Crystal record: LiFeSn2O6 (R3)

This crystal was modelled from LiFePb2O6 (R3) by replacing Pb by Sn.

We optimised the atoms and lattice with plane-wave r2SCAN in VASP, keeping the symmetry. We then ran the hybrid HSE06 (VASP) on the result. For comparison we relaxed it with PBEsol (VASP).

Computing times, on virtual CPUs of a shared AMD EPYC server
Method | k-points | One run
r2SCAN (VASP) | 8×8×8 | not given
PBEsol (VASP) | 8×8×8 | not given
SCAN (VASP) | 8×8×8 | not given
MS-B86bl (VASP) | 8×8×8 | not given
HSE06 (VASP) | 4×4×4 | not given
PBEsol+DMFT (w2dynamics) | 8×8×8 | 7 min on 8 CPUs
One run is the wall time to compute the 10-atom cell from scratch, at fixed geometry with those k-points, plus any analysis of its bands, orbitals and charges, which differs between methods. DMFT's k-points and times are for primitive cells, which can have fewer atoms, and one run covers its bands and all the iterations of its loop.

The spins were started parallel, and another order may lie lower.

{"space_group": "R3 (No. 146, hexagonal axes)", "abc_angstrom": [5.218, 5.218, 14.081], "angles": [90, 90, 120], "sites": [["Li", "3a", 0, 0, 0.9943], ["O", "9b", 0.3227, 0.3661, 0.2839], ["O", "9b", 0.0012, 0.3149, 0.1227], ["Fe", "3a", 0, 0, 0.512], ["Sn", "3a", 0, 0, 0.2181], ["Sn", "3a", 0, 0, 0.7184]]}

Band gap (eV): r2SCAN gives 1.76, HSE06 gives 3.52, PBEsol gives 0.69
Formation energy (eV/atom): r2SCAN gives −1.873, PBEsol gives −1.665
Spin moment per atom (μB): r2SCAN gives 0.50, HSE06 gives 0.50, PBEsol gives 0.50
Volume per atom (Å³): r2SCAN gives 11.07, PBEsol gives 11.09
Harmonic-mean hole mass (m_e): r2SCAN gives 1.97, PBEsol gives 1.89

In r2SCAN the valence edge is mainly O p and Fe d; the conduction edge is mainly Fe d. In Quantum ESPRESSO, PBEsol gives a band gap of 0.82 eV (while in VASP it gives 0.69 eV). Dynamical mean-field theory (PBEsol+DMFT in w2dynamics; U = 7.2 eV and J = 0.82 eV on Fe d; a static U of 8 eV on O p) describes the paramagnet at 600 K. Such results depend on U and J, and a gap is typically 0.6 eV off. The paramagnet is an insulator, whose gap is set by a wide band with few states. It has a gap of about 2.7 eV and unscreened d moments of up to 4.7 μB.

At 0 K, the machine-learned potential SevenNet-0 finds no imaginary vibration in a supercell of 80 atoms.